Crystal record: AgCuAl (F-43m)

The starting structure is that of PtAl2 (Fm-3m), with half of the Al replaced by Ag and Pt replaced by Cu in one ordered arrangement.

PBEsol: plane-wave DFT (our DFT code), gave the structure
PET-OMAD-S: machine-learned potential, relaxed for itself
PBE: plane-wave DFT (VASP), relaxed for itself

Computing times, on virtual CPUs of a shared Intel Xeon (Granite Rapids) server
Method | k-points | One run
PBEsol (our DFT code) | 11×11×11 | 22 s on 1 CPU
PBE (VASP) | 11×11×11 | not given
r2SCAN (our DFT code) | 11×11×11 | 14 s on 1 CPU
PET-OMAD-S | n/a | under 1 s on 1 CPU
One run is the wall time to compute the 3-atom cell from scratch, at fixed geometry with those k-points, plus any analysis of its bands, orbitals and charges, which differs between methods.

The plasma energy is the unscreened one, from the bands' slopes on the Fermi surface, which was sampled on a fine grid of its own, and not on the k-mesh. It is not the plasmon's energy, which is shifted by transitions between bands. Among metals that have been measured, Drude fits to optical data mostly come within 10% of such values for simple and noble metals. They are up to about 40% lower for transition metals and their compounds, and lower still for strongly correlated ones. The resistivity is only the part that phonons cause in a perfect, ordered crystal, by the Boltzmann equation with harmonic phonons and no thermal expansion. In tests, half of 39 compounds measured 1.2 to 2 times PBEsol's, in part from their defects. A third measured more, carbides often several times as much, and a few somewhat less.

The crystal is cubic, F-43m (No. 216), with a = 5.831 Å. Its sites are Al 4d (1/4, 1/4, 3/4); Cu 4a (0, 0, 0); Ag 4c (1/4, 1/4, 1/4).

Property | PBEsol | PET-OMAD-S | PBE
Formation energy (eV/atom) | 0.103 | 0.109 | 0.094
Volume per atom (Å³) | 16.52 | 16.53 | 17.37
Resistivity from phonons at 300 K (mean over directions), in μΩ cm | 6.00 | n/a | n/a
Drude plasma energy (mean over directions), in eV | 9.20 | n/a | n/a

It has no band gap in PBEsol.

At 0 K, PBEsol finds no imaginary vibration in a supercell of 81 atoms. In PBEsol it is unstable against its elements.